Cubic LiAlIr4O8 from first principles

This crystal was modelled from CuInIr4O8 (F-43m; itself made from MnRh2O4 by substitution) by replacing Cu by Li, then replacing In by Al.

Method
Quantum ESPRESSO relaxed the cell in PBE, with SPMS 1.0 norm-conserving PBE pseudopotentials, cutoffs of 80 Ry for the orbitals and 320 Ry for the density, and Gaussian smearing of 0.1 eV. That geometry also served for r2SCAN (VASP) and LDA (VASP). A copy was also relaxed with the machine-learned potential MACE-MPA-0.

Computing times, on virtual CPUs of a shared server
Method | k-points | One run
PBE (Quantum ESPRESSO) | 6×6×6 | 1.9 min on 8 CPUs
LDA (VASP) | 6×6×6 | not given
r2SCAN (VASP) | 6×6×6 | not given
MACE-MPA-0 | n/a | under 1 s on 1 CPU
One run is the wall time to compute the 14-atom cell from scratch, at fixed geometry with those k-points, plus any analysis of its bands, orbitals and charges, which differs between methods.

Spin-orbit coupling is left out of the properties listed below, though the crystal holds Ir.

Structure
The crystal is cubic, F-43m (No. 216), with a = 8.593 Å. Its sites are O 16e (0.113, 0.113, 0.387), 16e (0.125, 0.125, 0.875); Li 4c (1/4, 1/4, 1/4); Al 4a (0, 0, 0); Ir 16e (0.124, 0.124, 0.624). Li has 4 O at 2.04 Å; Al has 4 O at 1.85 Å; Ir has 6 O at 2.04 to 2.16 Å.

Properties
Property | Method and value
Band gap (eV) | PBE gives 0.93, r2SCAN gives 1.39, LDA gives 0.75
Formation energy (eV/atom) | PBE gives −0.897, MACE-MPA-0 gives −1.113
Volume per atom (Å³) | PBE gives 11.33, MACE-MPA-0 gives 11.10
Harmonic-mean electron mass (m_e) | LDA gives 0.530

In PBE the gap is nearly direct; the valence edge is mainly Ir d.

Stability
At 0 K, MACE-MPA-0 finds it unstable against strain.